Relaxed structures: InTaO4

In InTaO4, every Ta atom was replaced by V or Nb. Each began in the structure of InTaO4, and the atoms and the lattice relaxed within its symmetry.

InTaO4 (P2/c), relaxed in r2SCAN:
{"group": "P2/c", "cell": {"a": 4.842, "b": 5.799, "c": 5.168, "beta": 91.32}, "sites": [["In", "2e", 0, 0.1771, 0.75], ["O", "4g", 0.2404, 0.1202, 0.0993], ["O", "4g", 0.2856, 0.3969, 0.5633], ["Ta", "2f", 0.5, 0.3268, 0.25]]}

InVO4 (P2/c), relaxed in r2SCAN:
{"group": "P2/c", "cell": {"a": 4.738, "b": 5.632, "c": 4.942, "beta": 92.15}, "sites": [["In", "2e", 0, 0.2005, 0.75], ["O", "4g", 0.2515, 0.1235, 0.111], ["O", "4g", 0.2897, 0.4033, 0.544], ["V", "2f", 0.5, 0.319, 0.25]]}

InVO4 (P2/c), held on the lattice of InTaO4, relaxed in r2SCAN:
{"group": "P2/c", "cell": {"a": 4.842, "b": 5.799, "c": 5.168, "beta": 91.32}, "sites": [["In", "2e", 0, 0.2005, 0.75], ["O", "4g", 0.2529, 0.1333, 0.1113], ["O", "4g", 0.2947, 0.3947, 0.5432], ["V", "2f", 0.5, 0.3178, 0.25]]}

InVO4 (P2/c), held on the lattice of InTaO4, relaxed in PBEsol:
{"group": "P2/c", "cell": {"a": 4.837, "b": 5.802, "c": 5.161, "beta": 91.27}, "sites": [["In", "2e", 0, 0.1989, 0.75], ["O", "4g", 0.2518, 0.1344, 0.1133], ["O", "4g", 0.2968, 0.3957, 0.5462], ["V", "2f", 0.5, 0.3203, 0.25]]}
